Computed properties of Fe2ScIn3S8 (R-3m)

Fe2ScIn3S8 was built from FeIn2S4 (Fd-3m) by replacing 25% of the In by Sc in an ordered pattern.

Method
We optimised the atoms and lattice with plane-wave PBE in GPAW, keeping the symmetry. For comparison we relaxed it with the machine-learned potential MACE-MPA-0.

Computing times, on virtual CPUs of a shared server
Method | k-points | One run
PBE (GPAW) | 6×6×6 | 8 min on 8 CPUs
MACE-MPA-0 | n/a | under 1 s on 1 CPU
One run is the wall time to compute the 14-atom cell from scratch, at fixed geometry with those k-points, plus any analysis of its bands, orbitals and charges, which differs between methods.

The density of states is a broadened average over interpolated bands, and can be 20% or more from the value at the Fermi level itself. The formation energy's elemental references include the S8 molecule. Bulk Fe2ScIn3S8 was computed with parallel spins. At its relaxed geometry under PBE, one antiparallel start ends about 25 meV per magnetic atom higher, and no other order was tried.

Structure
data_Fe2ScIn3S8
_symmetry_space_group_name_H-M 'R-3m'
_symmetry_Int_Tables_number 166
_cell_length_a 7.548
_cell_length_b 7.548
_cell_length_c 18.249
_cell_angle_alpha 90
_cell_angle_beta 90
_cell_angle_gamma 120
loop_
_atom_site_label
_atom_site_fract_x
_atom_site_fract_y
_atom_site_fract_z
S1 0.1631 0.3262 0.0812
S2 0 0 0.248
Fe1 0 0 0.3757
Sc1 0 0 0
In1 0 0.5 0.5

Properties
Property | Method and value
Formation energy (eV/atom) | PBE gives −0.697, MACE-MPA-0 gives −0.671
Spin moment per atom (μB) | PBE gives 0.57
Volume per atom (Å³) | PBE gives 21.44, MACE-MPA-0 gives 21.49
Bulk modulus (GPa) | MACE-MPA-0 gives 75
Density of states within 0.4 eV of E_F (states/eV per atom) | PBE gives 0.38

It has no band gap in PBE, and the states at the Fermi level are mainly Fe d.

Stability
At 0 K, MACE-MPA-0 finds no imaginary vibration at the zone centre. Its PBE energy of mixing from FeIn2S4 and FeSc2S4 in the Fd-3m structure is +13 meV/atom.